Relaxed structures: GaAl3O6

In GaAl3O6, one Al atom in 12 (site 1 of 3) was replaced by Si, Zn or Sn. All runs used one cell of 40 atoms, in which the atoms and the lattice relaxed.

Si substituting for Al (site 1 of 3) in GaAl3O6 (R3), 1 in 12, relaxed in PBEsol (VASP):
{"group": "R3", "cell": {"a": 9.713, "c": 13.111}, "sites": [["Al", "3a", 0, 0, 0.1453], ["Al", "3a", 0, 0, 0.8476], ["Al", "9b", 0.0005, 0.499, 0.8492], ["Al", "9b", 0.0007, 0.4988, 0.1483], ["Al", "9b", 0.0014, 0.5003, 0.3541], ["Ga", "3a", 0, 0, 0.6392], ["Ga", "9b", 0.0043, 0.5035, 0.6372], ["O", "9b", 0.0013, 0.8442, 0.7533], ["O", "9b", 0.0049, 0.3476, 0.7555], ["O", "9b", 0.009, 0.1486, 0.254], ["O", "9b", 0.0107, 0.8294, 0.0874], ["O", "9b", 0.0117, 0.1894, 0.5841], ["O", "9b", 0.0122, 0.6919, 0.5816], ["O", "9b", 0.1642, 0.1557, 0.417], ["O", "9b", 0.1787, 0.4869, 0.5839], ["Si", "3a", 0, 0, 0.3513]]}

Zn substituting for Al (site 1 of 3) in GaAl3O6 (R3), 1 in 12, spin-polarized, relaxed in PBEsol (VASP):
{"group": "R3", "cell": {"a": 9.705, "c": 13.186}, "sites": [["Al", "3a", 0, 0, 0.1502], ["Al", "3a", 0, 0, 0.8494], ["Al", "9b", 0.1658, 0.832, 0.1825], ["Al", "9b", 0.1665, 0.8328, 0.6869], ["Al", "9b", 0.1679, 0.3363, 0.4821], ["Ga", "3a", 0, 0, 0.642], ["Ga", "9b", 0.1666, 0.3335, 0.9754], ["O", "9b", 0.0003, 0.3441, 0.7514], ["O", "9b", 0.0035, 0.8474, 0.7532], ["O", "9b", 0.0043, 0.1569, 0.2444], ["O", "9b", 0.0067, 0.653, 0.2513], ["O", "9b", 0.0093, 0.8321, 0.0858], ["O", "9b", 0.0137, 0.1866, 0.5822], ["O", "9b", 0.1568, 0.6797, 0.0877], ["O", "9b", 0.1743, 0.4868, 0.5832], ["Zn", "3a", 0, 0, 0.3601]]}

Sn substituting for Al (site 1 of 3) in GaAl3O6 (R3), 1 in 12, spin-polarized, relaxed in PBEsol (VASP):
{"group": "R3", "cell": {"a": 9.8, "c": 13.256}, "sites": [["Al", "3a", 0, 0, 0.147], ["Al", "3a", 0, 0, 0.8476], ["Al", "9b", 0.0001, 0.5009, 0.3546], ["Al", "9b", 0.0033, 0.5036, 0.8501], ["Al", "9b", 0.1699, 0.3409, 0.4833], ["Ga", "3a", 0, 0, 0.6406], ["Ga", "9b", 0.0075, 0.5035, 0.6413], ["O", "9b", 0.0012, 0.1567, 0.244], ["O", "9b", 0.0051, 0.6516, 0.2525], ["O", "9b", 0.0051, 0.8499, 0.7529], ["O", "9b", 0.0076, 0.8346, 0.0852], ["O", "9b", 0.0116, 0.3343, 0.0834], ["O", "9b", 0.0131, 0.1863, 0.5805], ["O", "9b", 0.1401, 0.6793, 0.0888], ["O", "9b", 0.1764, 0.4874, 0.5822], ["Sn", "3a", 0, 0, 0.3682]]}
